Crystal record: Co2PdNi (Cmmm)

The starting structure is that of Co (Fm-3m), with 1/4 of the Co replaced by Pd and 1/4 of the Co replaced by Ni in one ordered arrangement.

The geometry is from PBEsol (VASP, 500 eV cutoff) under symmetry constraints. Single-point runs followed with revTPSS (VASP). Values from the machine-learned potential MACE-MPA-0 follow a separate relaxation.

Computing times, on virtual CPUs of a shared server
Method | k-points | One run
PBEsol (VASP) | 8×8×13 | 3 min on 1 CPU
revTPSS (VASP) | 8×8×13 | 4.5 min on 6 CPUs
MACE-MPA-0 | n/a | under 1 s on 1 CPU
One run is the wall time to compute the 4-atom cell from scratch, at fixed geometry with those k-points, plus any analysis of its bands, orbitals and charges, which differs between methods.

The density of states is a broadened average over interpolated bands, and can be 20% or more from the value at the Fermi level itself. The Fermi velocity is from interpolated bands, which at times puts it 10 to 20% too low. Bulk Co2PdNi was computed with parallel spins. At its relaxed geometry under PBEsol, the lower of two antiparallel starts ends about 100 meV per magnetic atom higher, and no other order was tried.

Property | PBEsol | MACE-MPA-0 | revTPSS
Formation energy (eV/atom) | 0.088 | 0.085 | n/a
Spin moment per atom (μB) | 1.13 | n/a | 1.16
Volume per atom (Å³) | 11.61 | 12.24 | n/a
Bulk modulus (GPa) | n/a | 195 | n/a
Density of states at E_F (states/eV per atom) | 1.14 | n/a | 0.91
Mean Fermi velocity (10⁵ m/s) | 3.1 | n/a | 3.6

It has no band gap in PBEsol, and the states at the Fermi level are mainly Co d.

At 0 K, MACE-MPA-0 finds no imaginary vibration in a supercell of 64 atoms. In PBEsol it is unstable against its elements.

The crystal is orthorhombic (Cmmm). Its primitive cell in extended XYZ format, in Å:
4
Lattice="2.5069 -3.641 0 2.5069 3.641 0 0 0 2.5431" pbc="T T T"
Co 1.253 -1.821 1.272
Co 1.253 1.821 1.272
Ni 2.507 0 0
Pd 0 0 0